Computed properties of CoNi3H4 (Pm-3m)

CoNi3H4 was derived from FeH (Fm-3m) by replacing Fe by Ni, then replacing 25% of the Ni by Co in an ordered pattern.

We optimised the atoms and lattice with plane-wave PBEsol in GPAW, keeping the symmetry. We then ran r2SCAN (VASP) on the result. For comparison we relaxed it with the machine-learned potential PET-OMat-S.

Computing times, on virtual CPUs of a shared AMD EPYC server
Method | k-points | One run
PBEsol (GPAW) | 9×9×9 | 87 s on 4 CPUs
r2SCAN (VASP) | 9×9×9 | not given
PET-OMat-S | n/a | under 1 s on 1 CPU
One run is the wall time to compute the 8-atom cell from scratch, at fixed geometry with those k-points, plus any analysis of its bands, orbitals and charges, which differs between methods.

The density of states is a broadened average over interpolated bands, and can be 20% or more from the value at the Fermi level itself. Bulk CoNi3H4 was computed with parallel spins. At its relaxed geometry under PBEsol, one antiparallel start ends within 15 meV per magnetic atom, so the true order is left open.

{"space_group": "Pm-3m (No. 221)", "abc_angstrom": [3.67, 3.67, 3.67], "angles": [90, 90, 90], "sites": [["H", "1b", 0.5, 0.5, 0.5], ["H", "3d", 0, 0, 0.5], ["Co", "1a", 0, 0, 0], ["Ni", "3c", 0, 0.5, 0.5]]}

Property | PBEsol | PET-OMat-S | r2SCAN
Formation energy (eV/atom) | −0.086 | −0.012 | n/a
Spin moment per atom (μB) | 0.12 | n/a | 0.15
Volume per atom (Å³) | 6.18 | 6.38 | n/a
Bulk modulus (GPa) | n/a | 211 | n/a
Density of states within 0.4 eV of E_F (states/eV per atom) | 0.80 | n/a | 0.55

It has no band gap in PBEsol, and the states at the Fermi level are mainly Ni d and Co d.

At 0 K, PET-OMat-S finds no imaginary vibration in a supercell of 64 atoms. Its PBEsol energy of mixing from NiH and CoH in the Fm-3m structure is +31 meV/atom.